Nb4Ti3Mo2 (P-3m1)

This crystal was built from Nb4W3Mo2 (P-3m1) by replacing W by Ti.

Method
Structure relaxed by r2SCAN in our DFT code. Relaxed separately: PBEsol (our DFT code).

Computing times, on virtual CPUs of a shared AMD EPYC server
Method | k-points | One run
r2SCAN (our DFT code) | 8×8×4 | 31 s on 1 CPU
PBEsol (our DFT code) | 8×8×4 | 21 s on 1 CPU
MS-PBEl (VASP) | 8×8×4 | not given
LAK (VASP) | 8×8×4 | not given
HSE06 (our DFT code) | 8×8×4 | 49 s on 6 CPUs
HISS+SOC (our DFT code) | 8×8×4 | 2.9 min on 16 CPUs
PBEsol+DMFT (w2dynamics) | 8×8×4 | not given
One run is the wall time to compute the 9-atom cell from scratch, at fixed geometry with those k-points, plus any analysis of its bands, orbitals and charges, which differs between methods. DMFT's k-points and times are for primitive cells, which can have fewer atoms, and one run covers its bands and all the iterations of its loop.

The resistivity is only the part that phonons cause in a perfect, ordered crystal, by the Boltzmann equation with harmonic phonons and no thermal expansion. In tests, half of 74 compounds measured 1.1 to 2 times r2SCAN's value, or 1.2 to 2.1 times PBEsol's, in part from their defects. A quarter measured more, carbides often several times as much, and a few about a third less than was computed. With a mean free path under about 3 nm a real metal's resistivity begins to saturate. That is left out, and may be why PBEsol puts titanium's and vanadium's about 25% high. Vanadium's is 60% high in r2SCAN, which makes its coupling too strong. The mean over directions is the inverse of the mean conductivity, and is near a polycrystal's value.

Properties
Property | Method and value
Formation energy (eV/atom) | r2SCAN gives −0.028, PBEsol gives −0.033
Volume per atom (Å³) | r2SCAN gives 17.01, PBEsol gives 16.51
Resistivity from phonons at 300 K (mean over directions), in μΩ cm | r2SCAN gives 58.8
Bulk modulus (GPa) | PBEsol gives 175

It has no band gap in r2SCAN, and the states at the Fermi level are mainly Ti d and Nb d. It has none in HSE06 or HISS+SOC either. Dynamical mean-field theory (PBEsol+DMFT in w2dynamics; U = 3.2 eV and J = 0.53 eV on Mo d; U = 3 eV and J = 0.48 eV on Nb d; U = 3.7 eV and J = 0.57 eV on Ti d) describes the paramagnet at 600 K. Such results depend on U and J. The paramagnet is a Fermi liquid. It has a mass enhancement of 1.2 and no large unscreened d moment.

Stability
At 0 K, r2SCAN finds no imaginary vibration in a supercell of 162 atoms.

Structure
The crystal is trigonal (P-3m1). Its primitive cell in extended XYZ format, in Å:
9
Lattice="4.6195 0 0 -2.3098 4.0006 0 0 0 8.2816" pbc="T T T"
Nb 0 0 2.765
Nb 0 0 5.516
Nb 0 2.667 0.916
Nb 2.31 1.334 7.366
Mo 0 2.667 6.493
Mo 2.31 1.334 1.789
Ti 0 0 0
Ti 0 2.667 3.814
Ti 2.31 1.334 4.468